CuNiTi2O6 (R3)

CuNiTi2O6 was modelled from CoNiTi2O6 (R3; itself made from NiTiO3 by substitution) by replacing Co by Cu.

Method
We optimised the atoms and lattice with plane-wave PBE in VASP, keeping the symmetry. For comparison we relaxed it with the machine-learned potential PET-OMat-S.

Computing times, on virtual CPUs of a shared server
Method | k-points | One run
PBE (VASP) | 8×8×8 | 2.7 min on 6 CPUs
PET-OMat-S | n/a | under 1 s on 1 CPU
One run is the wall time to compute the 10-atom cell from scratch, at fixed geometry with those k-points, plus any analysis of its bands, orbitals and charges, which differs between methods.

A machine-learned potential finds that this structure, once disturbed, distorts and gains at least 9 meV per atom. The density of states is a broadened average over interpolated bands, and can be 20% or more from the value at the Fermi level itself. PBE often misses the gap of magnetic compounds like this one. Bulk CuNiTi2O6 was computed with parallel spins. At its relaxed geometry under PBE, one antiparallel start ends within 15 meV per magnetic atom, so the true order is left open.

Properties
Formation energy (eV/atom): PBE gives −2.030
Spin moment per atom (μB): PBE gives 0.30
Volume per atom (Å³): PBE gives 10.34, PET-OMat-S gives 10.42
Density of states at E_F (states/eV per atom): PBE gives 0.42

It has no band gap in PBE, and the states at the Fermi level are mainly Cu d and O p.

Stability
At 0 K, PET-OMat-S finds it unstable, with imaginary vibration at the zone centre (down to 149i cm⁻¹).

Structure
The crystal is trigonal (R3). Its primitive cell in extended XYZ format, in Å:
10
Lattice="-1.4668 2.5405 -4.6245 2.9336 0 -4.6245 -1.4668 -2.5405 -4.6245" pbc="T T T"
O -1.59 0.828 -5.841
O 0.078 -1.791 -5.841
O 1.512 0.963 -5.841
O 1.638 -0.852 -8.061
O -0.081 1.844 -8.061
O -1.556 -0.992 -8.061
Ti 0 0 -11.856
Ti 0 0 -1.997
Cu 0 0 -8.963
Ni 0 0 -4.844